Relaxed structures: NbVN2

In NbVN2, every Nb atom was replaced by Zr, Mo or Ta. Each began in the structure of NbVN2, and the atoms and the lattice relaxed within its symmetry.

ZrVN2 (Pmm2), spin-polarized, relaxed in r2SCAN:
{"group": "Pmm2", "cell": {"a": 2.791, "b": 2.967, "c": 5.085}, "sites": [["N", "1a", 0, 0, 0.3165], ["N", "1b", 0, 0.5, 0.8517], ["V", "1d", 0.5, 0.5, 0.1643], ["Zr", "1c", 0.5, 0, 0.6675]]}

MoVN2 (Pmm2), relaxed in PBE:
{"group": "Pmm2", "cell": {"a": 2.742, "b": 2.82, "c": 4.867}, "sites": [["Mo", "1c", 0.5, 0, 0.6643], ["N", "1a", 0, 0, 0.3248], ["N", "1b", 0, 0.5, 0.8426], ["V", "1d", 0.5, 0.5, 0.1684]]}

ZrVN2 (Pmm2), held on the lattice of NbVN2, relaxed in PBE:
{"group": "Pmm2", "cell": {"a": 2.776, "b": 2.867, "c": 4.941}, "sites": [["N", "1a", 0, 0, 0.3131], ["N", "1b", 0, 0.5, 0.8559], ["V", "1d", 0.5, 0.5, 0.1635], ["Zr", "1c", 0.5, 0, 0.6676]]}

ZrVN2 (Pmm2), held on the lattice of NbVN2, relaxed in r2SCAN:
{"group": "Pmm2", "cell": {"a": 2.767, "b": 2.859, "c": 4.92}, "sites": [["N", "1a", 0, 0, 0.3131], ["N", "1b", 0, 0.5, 0.8553], ["V", "1d", 0.5, 0.5, 0.1638], ["Zr", "1c", 0.5, 0, 0.6679]]}
